Relaxed structures: HgZnSSe

The amount of Au in strained HgZnSSe was varied, by putting it in place of one Hg atom in cells of 28 and 16 atoms. In each cell the atoms and the lattice normal to the strained plane relaxed.

HgZnSSe (R3m), under +3% of biaxial strain in the (0001) plane (on the ordered crystal's own axes), relaxed in PBE (VASP):
{"group": "R3m", "cell": {"a": 4.229, "c": 20.218}, "sites": [["Hg", "3a", 0, 0, 0.0047], ["S", "3a", 0, 0, 0.1319], ["Se", "3a", 0, 0, 0.6178], ["Zn", "3a", 0, 0, 0.4955]]}

Au substituting for Hg in HgZnSSe (R3m), under +3% of biaxial strain in the (0001) plane (on the ordered crystal's own axes), 14.3% Au, relaxed in PBE (VASP):
{"group": "R3", "cell": {"a": 11.19, "c": 20.118}, "sites": [["Au", "3a", 0, 0, 0.0135], ["Hg", "9b", 0.0569, 0.8131, 0.6697], ["Hg", "9b", 0.1412, 0.4248, 0.0034], ["S", "3a", 0, 0, 0.1335], ["S", "9b", 0.0484, 0.8094, 0.7979], ["S", "9b", 0.1424, 0.4283, 0.1318], ["Se", "3a", 0, 0, 0.618], ["Se", "9b", 0.05, 0.8092, 0.2852], ["Se", "9b", 0.1524, 0.4431, 0.6186], ["Zn", "3a", 0, 0, 0.4945], ["Zn", "9b", 0.0465, 0.8101, 0.1618], ["Zn", "9b", 0.1426, 0.4286, 0.4952]]}

Au substituting for Hg in HgZnSSe (R3m), under +3% of biaxial strain in the (0001) plane (on the ordered crystal's own axes), 25% Au, relaxed in PBE (VASP):
{"group": "R3m", "cell": {"a": 8.459, "c": 19.999}, "sites": [["Au", "3a", 0, 0, 0.0145], ["Hg", "9b", 0.0068, 0.5034, 0.0009], ["S", "3a", 0, 0, 0.1355], ["S", "9b", 0.0004, 0.5002, 0.1305], ["Se", "3a", 0, 0, 0.6178], ["Se", "9b", 0.0185, 0.5093, 0.6196], ["Zn", "3a", 0, 0, 0.4943], ["Zn", "9b", 0.002, 0.501, 0.495]]}
